Relaxed structures: HfZr3C4

Biaxial strain was applied to HfZr3C4 in the (010) plane. Positive strain is tensile. Indices refer to the conventional cell of the ordered crystal (C2/m). On the cubic axes of the simpler crystal in which Zr and Hf aren't told apart, (010) is of the type {110}. The atoms and the rest of the lattice relaxed, so that the only stress is the imposed one.

HfZr3C4 (C2/m), relaxed in PBE (VASP):
{"group": "C2/m", "cell": {"a": 11.009, "b": 3.32, "c": 5.749, "beta": 100.02}, "sites": [["C", "4i", 0.1236, 0, 0.3764], ["C", "4i", 0.1245, 0.5, 0.873], ["Hf", "2d", 0, 0.5, 0.5], ["Zr", "2a", 0, 0, 0], ["Zr", "4i", 0.2497, 0.5, 0.2503]]}

HfZr3C4 (C2/m), relaxed in RPBE (SIESTA):
{"group": "C2/m", "cell": {"a": 11.066, "b": 3.337, "c": 5.779, "beta": 100.02}, "sites": [["C", "4i", 0.1239, 0, 0.3761], ["C", "4i", 0.1246, 0.5, 0.8734], ["Hf", "2d", 0, 0.5, 0.5], ["Zr", "2a", 0, 0, 0], ["Zr", "4i", 0.2497, 0.5, 0.2501]]}

HfZr3C4 (C2/m), -3% biaxial strain in the (010) plane, relaxed in PBE (VASP):
{"group": "C2/m", "cell": {"a": 10.679, "b": 3.376, "c": 5.577, "beta": 100.02}, "sites": [["C", "4i", 0.1237, 0, 0.3764], ["C", "4i", 0.1246, 0.5, 0.8731], ["Hf", "2d", 0, 0.5, 0.5], ["Zr", "2a", 0, 0, 0], ["Zr", "4i", 0.2496, 0.5, 0.2501]]}

HfZr3C4 (C2/m), -3% biaxial strain in the (010) plane, relaxed in RPBE (SIESTA):
{"group": "C2/m", "cell": {"a": 10.734, "b": 3.391, "c": 5.605, "beta": 100.02}, "sites": [["C", "4i", 0.1239, 0, 0.3761], ["C", "4i", 0.1246, 0.5, 0.8734], ["Hf", "2d", 0, 0.5, 0.5], ["Zr", "2a", 0, 0, 0], ["Zr", "4i", 0.2496, 0.5, 0.25]]}

HfZr3C4 (C2/m), -1.5% biaxial strain in the (010) plane, relaxed in PBE (VASP):
{"group": "C2/m", "cell": {"a": 10.844, "b": 3.347, "c": 5.663, "beta": 100.02}, "sites": [["C", "4i", 0.1237, 0, 0.3764], ["C", "4i", 0.1246, 0.5, 0.873], ["Hf", "2d", 0, 0.5, 0.5], ["Zr", "2a", 0, 0, 0], ["Zr", "4i", 0.2497, 0.5, 0.2502]]}

HfZr3C4 (C2/m), -1.5% biaxial strain in the (010) plane, relaxed in RPBE (SIESTA):
{"group": "C2/m", "cell": {"a": 10.9, "b": 3.363, "c": 5.692, "beta": 100.02}, "sites": [["C", "4i", 0.1239, 0, 0.3761], ["C", "4i", 0.1246, 0.5, 0.8734], ["Hf", "2d", 0, 0.5, 0.5], ["Zr", "2a", 0, 0, 0], ["Zr", "4i", 0.2497, 0.5, 0.2501]]}

HfZr3C4 (C2/m), +1.5% biaxial strain in the (010) plane, relaxed in PBE (VASP):
{"group": "C2/m", "cell": {"a": 11.175, "b": 3.295, "c": 5.835, "beta": 100.02}, "sites": [["C", "4i", 0.1236, 0, 0.3765], ["C", "4i", 0.1245, 0.5, 0.8729], ["Hf", "2d", 0, 0.5, 0.5], ["Zr", "2a", 0, 0, 0], ["Zr", "4i", 0.2497, 0.5, 0.2504]]}

HfZr3C4 (C2/m), +1.5% biaxial strain in the (010) plane, relaxed in RPBE (SIESTA):
{"group": "C2/m", "cell": {"a": 11.232, "b": 3.313, "c": 5.865, "beta": 100.02}, "sites": [["C", "4i", 0.1239, 0, 0.3762], ["C", "4i", 0.1246, 0.5, 0.8733], ["Hf", "2d", 0, 0.5, 0.5], ["Zr", "2a", 0, 0, 0], ["Zr", "4i", 0.2497, 0.5, 0.2502]]}

HfZr3C4 (C2/m), +3% biaxial strain in the (010) plane, relaxed in PBE (VASP):
{"group": "C2/m", "cell": {"a": 11.34, "b": 3.271, "c": 5.922, "beta": 100.02}, "sites": [["C", "4i", 0.1236, 0, 0.3766], ["C", "4i", 0.1245, 0.5, 0.8728], ["Hf", "2d", 0, 0.5, 0.5], ["Zr", "2a", 0, 0, 0], ["Zr", "4i", 0.2498, 0.5, 0.2505]]}

HfZr3C4 (C2/m), +3% biaxial strain in the (010) plane, relaxed in RPBE (SIESTA):
{"group": "C2/m", "cell": {"a": 11.398, "b": 3.29, "c": 5.952, "beta": 100.02}, "sites": [["C", "4i", 0.1238, 0, 0.3763], ["C", "4i", 0.1246, 0.5, 0.8733], ["Hf", "2d", 0, 0.5, 0.5], ["Zr", "2a", 0, 0, 0], ["Zr", "4i", 0.2498, 0.5, 0.2503]]}

HfZr3C4 (C2/m), +3% biaxial strain in the (010) plane, other dimensions held, relaxed in PBE (VASP):
{"group": "C2/m", "cell": {"a": 11.34, "b": 3.32, "c": 5.922, "beta": 100.02}, "sites": [["C", "4i", 0.1236, 0, 0.3766], ["C", "4i", 0.1245, 0.5, 0.8728], ["Hf", "2d", 0, 0.5, 0.5], ["Zr", "2a", 0, 0, 0], ["Zr", "4i", 0.2498, 0.5, 0.2504]]}

HfZr3C4 (C2/m), +3% biaxial strain in the (010) plane, other dimensions held, relaxed in RPBE (SIESTA):
{"group": "C2/m", "cell": {"a": 11.398, "b": 3.337, "c": 5.952, "beta": 100.02}, "sites": [["C", "4i", 0.1238, 0, 0.3763], ["C", "4i", 0.1246, 0.5, 0.8732], ["Hf", "2d", 0, 0.5, 0.5], ["Zr", "2a", 0, 0, 0], ["Zr", "4i", 0.2498, 0.5, 0.2503]]}
